Relaxed structures: TaNb2W5

In TaNb2W5, one Ta atom in 4 was replaced by Sc or Mo. All runs used one cell of 32 atoms, in which the atoms and the lattice relaxed.

TaNb2W5 (I4/mmm), relaxed in r2SCAN-L (VASP):
{"group": "I4/mmm", "cell": {"a": 4.557, "c": 12.89}, "sites": [["Nb", "4e", 0, 0, 0.2494], ["Ta", "2a", 0, 0, 0], ["W", "2b", 0, 0, 0.5], ["W", "8g", 0, 0.5, 0.1239]]}

TaNb2W5 (I4/mmm), relaxed in r2SCAN+SOC (our DFT code):
{"group": "I4/mmm", "cell": {"a": 4.541, "c": 12.848}, "sites": [["Nb", "4e", 0, 0, 0.2494], ["Ta", "2a", 0, 0, 0], ["W", "2b", 0, 0, 0.5], ["W", "8g", 0, 0.5, 0.1237]]}

TaNb2W5 (I4/mmm), relaxed in HSE06 (our DFT code):
{"group": "I4/mmm", "cell": {"a": 4.529, "c": 12.815}, "sites": [["Nb", "4e", 0, 0, 0.2492], ["Ta", "2a", 0, 0, 0], ["W", "2b", 0, 0, 0.5], ["W", "8g", 0, 0.5, 0.1239]]}

Sc substituting for Ta in TaNb2W5 (I4/mmm), 1 in 4, relaxed in r2SCAN (our DFT code):
{"group": "I4/mmm", "cell": {"a": 6.429, "c": 25.688}, "sites": [["Nb", "4e", 0, 0, 0.1241], ["Nb", "4e", 0, 0, 0.3749], ["Nb", "8g", 0, 0.5, 0.1255], ["Sc", "2a", 0, 0, 0], ["Ta", "2b", 0, 0, 0.5], ["Ta", "4d", 0, 0.5, 0.25], ["W", "4c", 0, 0.5, 0], ["W", "4e", 0, 0, 0.2496], ["W", "16m", 0.2476, 0.2476, 0.4376], ["W", "16m", 0.2498, 0.2498, 0.1883]]}

Sc substituting for Ta in TaNb2W5 (I4/mmm), 1 in 4, relaxed in PBEsol (our DFT code):
{"group": "I4/mmm", "cell": {"a": 6.389, "c": 25.542}, "sites": [["Nb", "4e", 0, 0, 0.1244], ["Nb", "4e", 0, 0, 0.375], ["Nb", "8g", 0, 0.5, 0.1254], ["Sc", "2a", 0, 0, 0], ["Ta", "2b", 0, 0, 0.5], ["Ta", "4d", 0, 0.5, 0.25], ["W", "4c", 0, 0.5, 0], ["W", "4e", 0, 0, 0.2497], ["W", "16m", 0.248, 0.248, 0.4376], ["W", "16m", 0.2498, 0.2498, 0.1881]]}

Sc substituting for Ta in TaNb2W5 (I4/mmm), 1 in 4, relaxed in r2SCAN-L (VASP):
{"group": "I4/mmm", "cell": {"a": 6.452, "c": 25.779}, "sites": [["Nb", "4e", 0, 0, 0.1241], ["Nb", "4e", 0, 0, 0.3749], ["Nb", "8g", 0, 0.5, 0.1255], ["Sc", "2a", 0, 0, 0], ["Ta", "2b", 0, 0, 0.5], ["Ta", "4d", 0, 0.5, 0.25], ["W", "4c", 0, 0.5, 0], ["W", "4e", 0, 0, 0.2496], ["W", "16m", 0.2477, 0.2477, 0.4376], ["W", "16m", 0.2498, 0.2498, 0.1882]]}

Sc substituting for Ta in TaNb2W5 (I4/mmm), 1 in 4, relaxed in r2SCAN+SOC (our DFT code):
{"group": "I4/mmm", "cell": {"a": 6.431, "c": 25.685}, "sites": [["Nb", "4e", 0, 0, 0.1242], ["Nb", "4e", 0, 0, 0.375], ["Nb", "8g", 0, 0.5, 0.1255], ["Sc", "2a", 0, 0, 0], ["Ta", "2b", 0, 0, 0.5], ["Ta", "4d", 0, 0.5, 0.25], ["W", "4c", 0, 0.5, 0], ["W", "4e", 0, 0, 0.2496], ["W", "16m", 0.2475, 0.2475, 0.4376], ["W", "16m", 0.2497, 0.2497, 0.1883]]}

Sc substituting for Ta in TaNb2W5 (I4/mmm), 1 in 4, relaxed in HSE06 (our DFT code):
{"group": "I4/mmm", "cell": {"a": 6.417, "c": 25.606}, "sites": [["Nb", "4e", 0, 0, 0.1237], ["Nb", "4e", 0, 0, 0.3748], ["Nb", "8g", 0, 0.5, 0.1256], ["Sc", "2a", 0, 0, 0], ["Ta", "2b", 0, 0, 0.5], ["Ta", "4d", 0, 0.5, 0.25], ["W", "4c", 0, 0.5, 0], ["W", "4e", 0, 0, 0.2493], ["W", "16m", 0.2474, 0.2474, 0.4375], ["W", "16m", 0.2498, 0.2498, 0.1882]]}

Mo substituting for Ta in TaNb2W5 (I4/mmm), 1 in 4, relaxed in r2SCAN (our DFT code):
{"group": "I4/mmm", "cell": {"a": 6.414, "c": 25.651}, "sites": [["Mo", "2a", 0, 0, 0], ["Nb", "4e", 0, 0, 0.1246], ["Nb", "4e", 0, 0, 0.3753], ["Nb", "8g", 0, 0.5, 0.125], ["Ta", "2b", 0, 0, 0.5], ["Ta", "4d", 0, 0.5, 0.25], ["W", "4c", 0, 0.5, 0], ["W", "4e", 0, 0, 0.2499], ["W", "16m", 0.2484, 0.2484, 0.0613], ["W", "16m", 0.2499, 0.2499, 0.3121]]}

Mo substituting for Ta in TaNb2W5 (I4/mmm), 1 in 4, relaxed in PBEsol (our DFT code):
{"group": "I4/mmm", "cell": {"a": 6.375, "c": 25.518}, "sites": [["Mo", "2a", 0, 0, 0], ["Nb", "4e", 0, 0, 0.1246], ["Nb", "4e", 0, 0, 0.3753], ["Nb", "8g", 0, 0.5, 0.1249], ["Ta", "2b", 0, 0, 0.5], ["Ta", "4d", 0, 0.5, 0.25], ["W", "4c", 0, 0.5, 0], ["W", "4e", 0, 0, 0.2499], ["W", "16m", 0.2485, 0.2485, 0.0615], ["W", "16m", 0.2499, 0.2499, 0.3122]]}

Mo substituting for Ta in TaNb2W5 (I4/mmm), 1 in 4, relaxed in r2SCAN-L (VASP):
{"group": "I4/mmm", "cell": {"a": 6.438, "c": 25.74}, "sites": [["Mo", "2a", 0, 0, 0], ["Nb", "4e", 0, 0, 0.1246], ["Nb", "4e", 0, 0, 0.3754], ["Nb", "8g", 0, 0.5, 0.125], ["Ta", "2b", 0, 0, 0.5], ["Ta", "4d", 0, 0.5, 0.25], ["W", "4c", 0, 0.5, 0], ["W", "4e", 0, 0, 0.2499], ["W", "16m", 0.2484, 0.2484, 0.0614], ["W", "16m", 0.2499, 0.2499, 0.3121]]}

Mo substituting for Ta in TaNb2W5 (I4/mmm), 1 in 4, relaxed in r2SCAN+SOC (our DFT code):
{"group": "I4/mmm", "cell": {"a": 6.414, "c": 25.67}, "sites": [["Mo", "2a", 0, 0, 0], ["Nb", "4e", 0, 0, 0.1247], ["Nb", "4e", 0, 0, 0.3754], ["Nb", "8g", 0, 0.5, 0.125], ["Ta", "2b", 0, 0, 0.5], ["Ta", "4d", 0, 0.5, 0.25], ["W", "4c", 0, 0.5, 0], ["W", "4e", 0, 0, 0.25], ["W", "16m", 0.2484, 0.2484, 0.0613], ["W", "16m", 0.2499, 0.2499, 0.3121]]}

Mo substituting for Ta in TaNb2W5 (I4/mmm), 1 in 4, relaxed in HSE06 (our DFT code):
{"group": "I4/mmm", "cell": {"a": 6.399, "c": 25.575}, "sites": [["Mo", "2a", 0, 0, 0], ["Nb", "4e", 0, 0, 0.1245], ["Nb", "4e", 0, 0, 0.3754], ["Nb", "8g", 0, 0.5, 0.1251], ["Ta", "2b", 0, 0, 0.5], ["Ta", "4d", 0, 0.5, 0.25], ["W", "4c", 0, 0.5, 0], ["W", "4e", 0, 0, 0.2499], ["W", "16m", 0.2481, 0.2481, 0.0613], ["W", "16m", 0.2499, 0.2499, 0.3122]]}
